Computed properties of NiMgN2Cl2 (Amm2)

NiMgN2Cl2 was modelled from NiZnN2Cl2 (Amm2; itself made from CuO2 by substitution) by replacing Zn by Mg.

Structure relaxed by rev-vdW-DF2 in the program VASP.

Computing times, on virtual CPUs of a shared server
Method | k-points | One run
rev-vdW-DF2 (VASP) | 11×11×11 | 3 min on 8 CPUs
r2SCAN (VASP) | 11×11×11 | 12 min on 6 CPUs
One run is the wall time to compute the 6-atom cell from scratch, at fixed geometry with those k-points, plus any analysis of its bands, orbitals and charges, which differs between methods.

A machine-learned potential finds that this structure, once disturbed, distorts and gains at least 228 meV per atom. The density of states is a broadened average over interpolated bands, and can be 20% or more from the value at the Fermi level itself. The properties listed below are for a state with no moment on Ni.

The crystal is orthorhombic (Amm2). Its primitive cell in POSCAR format:
NiMgN2Cl2
1.0
3.419 0 0
0 1.6759 8.2216
0 -1.6759 8.2216
N Cl Ni Mg
2 2 1 1
Direct
0 0.5728 0.5728
0.5 0.1778 0.1778
0.5 0.5116 0.5116
0 0.8501 0.8501
0 0.1347 0.1347
0.5 0.7531 0.7531

Property | rev-vdW-DF2
Formation energy (eV/atom) | −0.106
Volume per atom (Å³) | 15.70
Density of states at E_F (states/eV per atom) | 0.37

It has no band gap in rev-vdW-DF2, and the states at the Fermi level are mainly Ni d and N p.